Relaxed structures: Ca4BiTe2Br

In Ca4BiTe2Br, one Te atom in 10 was replaced by Se, Sb or I. All runs used one cell of 40 atoms, in which the atoms and the lattice relaxed.

Ca4BiTe2Br (I4/mmm), relaxed in r2SCAN+D4 (our DFT code):
{"group": "I4/mmm", "cell": {"a": 6.314, "c": 12.788}, "sites": [["Bi", "2a", 0, 0, 0], ["Br", "2b", 0, 0, 0.5], ["Ca", "4c", 0, 0.5, 0], ["Ca", "4e", 0, 0, 0.2416], ["Te", "4d", 0, 0.5, 0.25]]}

Ca4BiTe2Br (I4/mmm), relaxed in LDA (CP2K):
{"group": "I4/mmm", "cell": {"a": 6.197, "c": 12.495}, "sites": [["Bi", "2a", 0, 0, 0], ["Br", "2b", 0, 0, 0.5], ["Ca", "4c", 0, 0.5, 0], ["Ca", "4e", 0, 0, 0.2435], ["Te", "4d", 0, 0.5, 0.25]]}

Se substituting for Te in Ca4BiTe2Br (I4/mmm), 1 in 10, relaxed in r2SCAN (our DFT code):
{"group": "I-4", "cell": {"a": 14.126, "c": 12.809}, "sites": [["Bi", "2b", 0, 0, 0.5], ["Bi", "8g", 0.0993, 0.3006, 0.0011], ["Br", "2a", 0, 0, 0], ["Br", "8g", 0.0993, 0.3009, 0.4978], ["Ca", "4e", 0, 0, 0.2586], ["Ca", "4f", 0, 0.5, 0.0073], ["Ca", "8g", 0.0961, 0.3071, 0.2423], ["Ca", "8g", 0.0988, 0.3005, 0.7594], ["Ca", "8g", 0.1006, 0.8002, 0.5006], ["Ca", "8g", 0.1006, 0.8002, 0.9992], ["Se", "2c", 0, 0.5, 0.25], ["Te", "2d", 0, 0.5, 0.75], ["Te", "8g", 0.1004, 0.7994, 0.2499], ["Te", "8g", 0.1023, 0.8009, 0.75]]}

Se substituting for Te in Ca4BiTe2Br (I4/mmm), 1 in 10, relaxed in PBEsol (our DFT code):
{"group": "I-4", "cell": {"a": 13.956, "c": 12.6}, "sites": [["Bi", "2b", 0, 0, 0.5], ["Bi", "8g", 0.0993, 0.3005, 0.0007], ["Br", "2a", 0, 0, 0], ["Br", "8g", 0.0993, 0.3008, 0.4985], ["Ca", "4e", 0, 0, 0.256], ["Ca", "4f", 0, 0.5, 0.0072], ["Ca", "8g", 0.096, 0.3072, 0.2444], ["Ca", "8g", 0.0985, 0.3003, 0.7564], ["Ca", "8g", 0.1006, 0.8002, 0.9993], ["Ca", "8g", 0.1006, 0.8002, 0.5006], ["Se", "2c", 0, 0.5, 0.25], ["Te", "2d", 0, 0.5, 0.75], ["Te", "8g", 0.1004, 0.7995, 0.2499], ["Te", "8g", 0.1029, 0.801, 0.75]]}

Se substituting for Te in Ca4BiTe2Br (I4/mmm), 1 in 10, relaxed in r2SCAN+D4 (our DFT code):
{"group": "I-4", "cell": {"a": 14.068, "c": 12.735}, "sites": [["Bi", "2b", 0, 0, 0.5], ["Bi", "8g", 0.0993, 0.3006, 0.001], ["Br", "2a", 0, 0, 0], ["Br", "8g", 0.0993, 0.3008, 0.4981], ["Ca", "4e", 0, 0, 0.2578], ["Ca", "4f", 0, 0.5, 0.0073], ["Ca", "8g", 0.0961, 0.3071, 0.243], ["Ca", "8g", 0.0987, 0.3004, 0.7585], ["Ca", "8g", 0.1006, 0.8002, 0.9993], ["Ca", "8g", 0.1006, 0.8002, 0.5006], ["Se", "2c", 0, 0.5, 0.25], ["Te", "2d", 0, 0.5, 0.75], ["Te", "8g", 0.1004, 0.7995, 0.2499], ["Te", "8g", 0.1025, 0.8009, 0.75]]}

Se substituting for Te in Ca4BiTe2Br (I4/mmm), 1 in 10, relaxed in LDA (CP2K):
{"group": "I-4", "cell": {"a": 13.813, "c": 12.453}, "sites": [["Bi", "2b", 0, 0, 0.5], ["Bi", "8g", 0.0993, 0.3005, 0.0006], ["Br", "2a", 0, 0, 0], ["Br", "8g", 0.0994, 0.3007, 0.4988], ["Ca", "4e", 0, 0, 0.256], ["Ca", "4f", 0, 0.5, 0.007], ["Ca", "8g", 0.0962, 0.307, 0.2443], ["Ca", "8g", 0.0986, 0.3003, 0.7563], ["Ca", "8g", 0.1006, 0.8002, 0.5006], ["Ca", "8g", 0.1006, 0.8002, 0.9993], ["Se", "2c", 0, 0.5, 0.25], ["Te", "2d", 0, 0.5, 0.75], ["Te", "8g", 0.1004, 0.7995, 0.2499], ["Te", "8g", 0.1027, 0.801, 0.75]]}

Sb substituting for Te in Ca4BiTe2Br (I4/mmm), 1 in 10, spin-polarized, relaxed in r2SCAN (our DFT code):
{"group": "I-4", "cell": {"a": 14.188, "c": 12.812}, "sites": [["Bi", "2b", 0, 0, 0.5], ["Bi", "8g", 0.1, 0.2998, 0.9994], ["Br", "2a", 0, 0, 0], ["Br", "8g", 0.1006, 0.2986, 0.503], ["Ca", "4e", 0, 0, 0.2574], ["Ca", "4f", 0, 0.5, 0.0036], ["Ca", "8g", 0.0981, 0.3037, 0.2441], ["Ca", "8g", 0.0992, 0.3001, 0.756], ["Ca", "8g", 0.1001, 0.7998, 0.9997], ["Ca", "8g", 0.1003, 0.8004, 0.4996], ["Sb", "2c", 0, 0.5, 0.25], ["Te", "2d", 0, 0.5, 0.75], ["Te", "8g", 0.1007, 0.8018, 0.2495], ["Te", "8g", 0.1013, 0.8001, 0.7498]]}

Sb substituting for Te in Ca4BiTe2Br (I4/mmm), 1 in 10, spin-polarized, relaxed in PBEsol (our DFT code):
{"group": "I-4", "cell": {"a": 14.013, "c": 12.606}, "sites": [["Bi", "2b", 0, 0, 0.5], ["Bi", "8g", 0.1001, 0.2998, 0.9995], ["Br", "2a", 0, 0, 0], ["Br", "8g", 0.1005, 0.2986, 0.5029], ["Ca", "4e", 0, 0, 0.2548], ["Ca", "4f", 0, 0.5, 0.0033], ["Ca", "8g", 0.0982, 0.3035, 0.2467], ["Ca", "8g", 0.0991, 0.2999, 0.7537], ["Ca", "8g", 0.1, 0.7997, 0.9999], ["Ca", "8g", 0.1003, 0.8003, 0.4996], ["Sb", "2c", 0, 0.5, 0.25], ["Te", "2d", 0, 0.5, 0.75], ["Te", "8g", 0.1005, 0.8017, 0.2496], ["Te", "8g", 0.1015, 0.8001, 0.7498]]}

Sb substituting for Te in Ca4BiTe2Br (I4/mmm), 1 in 10, spin-polarized, relaxed in r2SCAN+D4 (our DFT code):
{"group": "I-4", "cell": {"a": 14.13, "c": 12.739}, "sites": [["Bi", "2b", 0, 0, 0.5], ["Bi", "8g", 0.1001, 0.2998, 0.9996], ["Br", "2a", 0, 0, 0], ["Br", "8g", 0.1005, 0.2986, 0.5029], ["Ca", "4e", 0, 0, 0.2566], ["Ca", "4f", 0, 0.5, 0.0035], ["Ca", "8g", 0.0982, 0.3037, 0.245], ["Ca", "8g", 0.0992, 0.3001, 0.7555], ["Ca", "8g", 0.1, 0.7997, 0.9998], ["Ca", "8g", 0.1002, 0.8004, 0.4996], ["Sb", "2c", 0, 0.5, 0.25], ["Te", "2d", 0, 0.5, 0.75], ["Te", "8g", 0.1006, 0.8018, 0.2496], ["Te", "8g", 0.1014, 0.8001, 0.7498]]}

Sb substituting for Te in Ca4BiTe2Br (I4/mmm), 1 in 10, spin-polarized, relaxed in LDA (CP2K):
{"group": "I-4", "cell": {"a": 13.866, "c": 12.46}, "sites": [["Bi", "2b", 0, 0, 0.5], ["Bi", "8g", 0.1, 0.2998, 0.9997], ["Br", "2a", 0, 0, 0], ["Br", "8g", 0.1005, 0.2986, 0.5026], ["Ca", "4e", 0, 0, 0.2549], ["Ca", "4f", 0, 0.5, 0.0036], ["Ca", "8g", 0.0982, 0.3036, 0.2468], ["Ca", "8g", 0.0992, 0.3, 0.7542], ["Ca", "8g", 0.1001, 0.7998, 0.9999], ["Ca", "8g", 0.1002, 0.8002, 0.4996], ["Sb", "2c", 0, 0.5, 0.25], ["Te", "2d", 0, 0.5, 0.75], ["Te", "8g", 0.1005, 0.8016, 0.2497], ["Te", "8g", 0.1015, 0.8001, 0.7498]]}

I substituting for Te in Ca4BiTe2Br (I4/mmm), 1 in 10, relaxed in r2SCAN (our DFT code):
{"group": "I-4", "cell": {"a": 14.168, "c": 12.85}, "sites": [["Bi", "2b", 0, 0, 0.5], ["Bi", "8g", 0.0997, 0.3012, 0.0025], ["Br", "2a", 0, 0, 0], ["Br", "8g", 0.1, 0.3013, 0.4966], ["Ca", "4e", 0, 0, 0.2587], ["Ca", "4f", 0, 0.5, 0.5088], ["Ca", "8g", 0.0991, 0.7998, 0.4993], ["Ca", "8g", 0.1001, 0.8, 0.0002], ["Ca", "8g", 0.1016, 0.3004, 0.7605], ["Ca", "8g", 0.104, 0.2916, 0.2428], ["I", "2c", 0, 0.5, 0.25], ["Te", "2d", 0, 0.5, 0.75], ["Te", "8g", 0.0964, 0.7988, 0.7499], ["Te", "8g", 0.0996, 0.7982, 0.2495]]}

I substituting for Te in Ca4BiTe2Br (I4/mmm), 1 in 10, relaxed in PBEsol (our DFT code):
{"group": "I-4", "cell": {"a": 13.993, "c": 12.633}, "sites": [["Bi", "2b", 0, 0, 0.5], ["Bi", "8g", 0.0997, 0.3011, 0.0023], ["Br", "2a", 0, 0, 0], ["Br", "8g", 0.1, 0.3014, 0.4976], ["Ca", "4e", 0, 0, 0.256], ["Ca", "4f", 0, 0.5, 0.508], ["Ca", "8g", 0.0992, 0.7998, 0.4993], ["Ca", "8g", 0.1002, 0.8, 0], ["Ca", "8g", 0.1017, 0.3005, 0.7574], ["Ca", "8g", 0.1038, 0.2921, 0.2454], ["I", "2c", 0, 0.5, 0.25], ["Te", "2d", 0, 0.5, 0.75], ["Te", "8g", 0.0963, 0.7989, 0.7498], ["Te", "8g", 0.0996, 0.7983, 0.2495]]}

I substituting for Te in Ca4BiTe2Br (I4/mmm), 1 in 10, relaxed in r2SCAN+D4 (our DFT code):
{"group": "I-4", "cell": {"a": 14.11, "c": 12.773}, "sites": [["Bi", "2b", 0, 0, 0.5], ["Bi", "8g", 0.0997, 0.3012, 0.0024], ["Br", "2a", 0, 0, 0], ["Br", "8g", 0.1, 0.3013, 0.4971], ["Ca", "4e", 0, 0, 0.2578], ["Ca", "4f", 0, 0.5, 0.5084], ["Ca", "8g", 0.0992, 0.7998, 0.4993], ["Ca", "8g", 0.1002, 0.8, 0.0001], ["Ca", "8g", 0.1016, 0.3004, 0.7595], ["Ca", "8g", 0.1039, 0.2919, 0.2436], ["I", "2c", 0, 0.5, 0.25], ["Te", "2d", 0, 0.5, 0.75], ["Te", "8g", 0.0964, 0.7989, 0.7499], ["Te", "8g", 0.0996, 0.7982, 0.2495]]}

I substituting for Te in Ca4BiTe2Br (I4/mmm), 1 in 10, relaxed in LDA (CP2K):
{"group": "I-4", "cell": {"a": 13.851, "c": 12.484}, "sites": [["Bi", "2b", 0, 0, 0.5], ["Bi", "8g", 0.0997, 0.3011, 0.002], ["Br", "2a", 0, 0, 0], ["Br", "8g", 0.1, 0.3012, 0.4978], ["Ca", "4e", 0, 0, 0.2561], ["Ca", "4f", 0, 0.5, 0.5078], ["Ca", "8g", 0.0993, 0.8, 0.4994], ["Ca", "8g", 0.1001, 0.8001, 0], ["Ca", "8g", 0.1016, 0.3004, 0.7571], ["Ca", "8g", 0.1037, 0.2923, 0.2448], ["I", "2c", 0, 0.5, 0.25], ["Te", "2d", 0, 0.5, 0.75], ["Te", "8g", 0.0965, 0.799, 0.7499], ["Te", "8g", 0.0997, 0.7984, 0.2495]]}
